Relaxed structures: Pt3Ge2

In Pt3Ge2, one Ge atom in 12 (7-fold site) was replaced by Sc or Ta. All runs used one cell of 30 atoms, in which the atoms and the lattice relaxed.

Pt3Ge2 (Cmcm), relaxed in HSE03:
{"group": "Cmcm", "cell": {"a": 3.465, "b": 12.235, "c": 7.597}, "sites": [["Ge", "4a", 0, 0, 0], ["Ge", "4c", 0, 0.2569, 0.25], ["Pt", "4c", 0, 0.4666, 0.25], ["Pt", "8f", 0, 0.3397, 0.5582]]}

Sc substituting for Ge (7-fold site) in Pt3Ge2 (Cmcm), 1 in 12, relaxed in r2SCAN:
{"group": "Amm2", "cell": {"a": 7.714, "b": 10.44, "c": 12.164}, "sites": [["Ge", "2b", 0.5, 0, 0.0757], ["Ge", "4c", 0.2583, 0, 0.3456], ["Ge", "4d", 0, 0.1612, 0.0959], ["Ge", "4e", 0.5, 0.1715, 0.5804], ["Ge", "8f", 0.2461, 0.1623, 0.8241], ["Pt", "2a", 0, 0, 0.7911], ["Pt", "2b", 0.5, 0, 0.8699], ["Pt", "4c", 0.1908, 0, 0.9925], ["Pt", "4c", 0.3076, 0, 0.6676], ["Pt", "4d", 0, 0.155, 0.3059], ["Pt", "4e", 0.5, 0.1692, 0.3694], ["Pt", "8f", 0.2012, 0.1898, 0.4945], ["Pt", "8f", 0.3083, 0.1607, 0.1783], ["Sc", "2a", 0, 0, 0.5614]]}

Sc substituting for Ge (7-fold site) in Pt3Ge2 (Cmcm), 1 in 12, relaxed in PBEsol:
{"group": "Amm2", "cell": {"a": 7.737, "b": 10.299, "c": 12.07}, "sites": [["Ge", "2b", 0.5, 0, 0.0694], ["Ge", "4c", 0.2671, 0, 0.3538], ["Ge", "4d", 0, 0.158, 0.0986], ["Ge", "4e", 0.5, 0.177, 0.5834], ["Ge", "8f", 0.2415, 0.1637, 0.8206], ["Pt", "2a", 0, 0, 0.7864], ["Pt", "2b", 0.5, 0, 0.8641], ["Pt", "4c", 0.1911, 0, 0.9887], ["Pt", "4c", 0.307, 0, 0.6637], ["Pt", "4d", 0, 0.1493, 0.3096], ["Pt", "4e", 0.5, 0.18, 0.3705], ["Pt", "8f", 0.2027, 0.1938, 0.4965], ["Pt", "8f", 0.3069, 0.1528, 0.1798], ["Sc", "2a", 0, 0, 0.5557]]}

Sc substituting for Ge (7-fold site) in Pt3Ge2 (Cmcm), 1 in 12, relaxed in HSE06:
{"group": "Amm2", "cell": {"a": 7.771, "b": 10.265, "c": 12.138}, "sites": [["Ge", "2b", 0.5, 0, 0.0722], ["Ge", "4c", 0.2617, 0, 0.3513], ["Ge", "4d", 0, 0.1592, 0.0971], ["Ge", "4e", 0.5, 0.1754, 0.582], ["Ge", "8f", 0.2444, 0.1628, 0.8211], ["Pt", "2a", 0, 0, 0.7896], ["Pt", "2b", 0.5, 0, 0.8668], ["Pt", "4c", 0.1926, 0, 0.9901], ["Pt", "4c", 0.307, 0, 0.6653], ["Pt", "4d", 0, 0.1521, 0.3079], ["Pt", "4e", 0.5, 0.1744, 0.3702], ["Pt", "8f", 0.2034, 0.1925, 0.4951], ["Pt", "8f", 0.3062, 0.1561, 0.1798], ["Sc", "2a", 0, 0, 0.5597]]}

Sc substituting for Ge (7-fold site) in Pt3Ge2 (Cmcm), 1 in 12, relaxed in HSE03:
{"group": "Amm2", "cell": {"a": 7.765, "b": 10.302, "c": 12.152}, "sites": [["Ge", "2b", 0.5, 0, 0.0725], ["Ge", "4c", 0.2615, 0, 0.3504], ["Ge", "4d", 0, 0.1595, 0.0969], ["Ge", "4e", 0.5, 0.1748, 0.5818], ["Ge", "8f", 0.2444, 0.1628, 0.8217], ["Pt", "2a", 0, 0, 0.7899], ["Pt", "2b", 0.5, 0, 0.8669], ["Pt", "4c", 0.1923, 0, 0.9905], ["Pt", "4c", 0.3071, 0, 0.6656], ["Pt", "4d", 0, 0.1522, 0.3078], ["Pt", "4e", 0.5, 0.1738, 0.3699], ["Pt", "8f", 0.2031, 0.1921, 0.4951], ["Pt", "8f", 0.3065, 0.1567, 0.1795], ["Sc", "2a", 0, 0, 0.5599]]}

Ta substituting for Ge (7-fold site) in Pt3Ge2 (Cmcm), 1 in 12, relaxed in r2SCAN:
{"group": "Amm2", "cell": {"a": 7.647, "b": 10.535, "c": 12.207}, "sites": [["Ge", "2b", 0.5, 0, 0.0771], ["Ge", "4c", 0.2586, 0, 0.3385], ["Ge", "4d", 0, 0.1587, 0.0958], ["Ge", "4e", 0.5, 0.1701, 0.5787], ["Ge", "8f", 0.2493, 0.1622, 0.8279], ["Pt", "2a", 0, 0, 0.7858], ["Pt", "2b", 0.5, 0, 0.8696], ["Pt", "4c", 0.1906, 0, 0.9925], ["Pt", "4c", 0.3069, 0, 0.6669], ["Pt", "4d", 0, 0.1571, 0.304], ["Pt", "4e", 0.5, 0.1695, 0.3696], ["Pt", "8f", 0.1933, 0.1814, 0.4964], ["Pt", "8f", 0.3092, 0.1649, 0.1768], ["Ta", "2a", 0, 0, 0.5713]]}

Ta substituting for Ge (7-fold site) in Pt3Ge2 (Cmcm), 1 in 12, relaxed in PBEsol:
{"group": "Amm2", "cell": {"a": 7.645, "b": 10.47, "c": 12.098}, "sites": [["Ge", "2b", 0.5, 0, 0.0737], ["Ge", "4c", 0.2641, 0, 0.3427], ["Ge", "4d", 0, 0.1567, 0.0973], ["Ge", "4e", 0.5, 0.1727, 0.5808], ["Ge", "8f", 0.2463, 0.1632, 0.8262], ["Pt", "2a", 0, 0, 0.784], ["Pt", "2b", 0.5, 0, 0.8655], ["Pt", "4c", 0.1909, 0, 0.9906], ["Pt", "4c", 0.3062, 0, 0.6647], ["Pt", "4d", 0, 0.1522, 0.3066], ["Pt", "4e", 0.5, 0.174, 0.3702], ["Pt", "8f", 0.1946, 0.1843, 0.4974], ["Pt", "8f", 0.3084, 0.1609, 0.1773], ["Ta", "2a", 0, 0, 0.5673]]}

Ta substituting for Ge (7-fold site) in Pt3Ge2 (Cmcm), 1 in 12, relaxed in HSE06:
{"group": "Amm2", "cell": {"a": 7.651, "b": 10.431, "c": 12.204}, "sites": [["Ge", "2b", 0.5, 0, 0.0749], ["Ge", "4c", 0.2599, 0, 0.341], ["Ge", "4d", 0, 0.1573, 0.0971], ["Ge", "4e", 0.5, 0.1713, 0.5793], ["Ge", "8f", 0.2487, 0.1627, 0.8264], ["Pt", "2a", 0, 0, 0.7854], ["Pt", "2b", 0.5, 0, 0.8672], ["Pt", "4c", 0.1912, 0, 0.9914], ["Pt", "4c", 0.3058, 0, 0.6657], ["Pt", "4d", 0, 0.1555, 0.3057], ["Pt", "4e", 0.5, 0.1702, 0.3695], ["Pt", "8f", 0.1943, 0.1835, 0.4969], ["Pt", "8f", 0.3083, 0.1629, 0.1774], ["Ta", "2a", 0, 0, 0.5697]]}

Ta substituting for Ge (7-fold site) in Pt3Ge2 (Cmcm), 1 in 12, relaxed in HSE03:
{"group": "Amm2", "cell": {"a": 7.654, "b": 10.456, "c": 12.21}, "sites": [["Ge", "2b", 0.5, 0, 0.075], ["Ge", "4c", 0.2601, 0, 0.3407], ["Ge", "4d", 0, 0.1574, 0.097], ["Ge", "4e", 0.5, 0.1713, 0.5794], ["Ge", "8f", 0.2486, 0.1627, 0.8266], ["Pt", "2a", 0, 0, 0.7853], ["Pt", "2b", 0.5, 0, 0.8673], ["Pt", "4c", 0.1911, 0, 0.9915], ["Pt", "4c", 0.306, 0, 0.6658], ["Pt", "4d", 0, 0.1554, 0.3056], ["Pt", "4e", 0.5, 0.1705, 0.3695], ["Pt", "8f", 0.1941, 0.1833, 0.497], ["Pt", "8f", 0.3084, 0.1631, 0.1773], ["Ta", "2a", 0, 0, 0.5698]]}
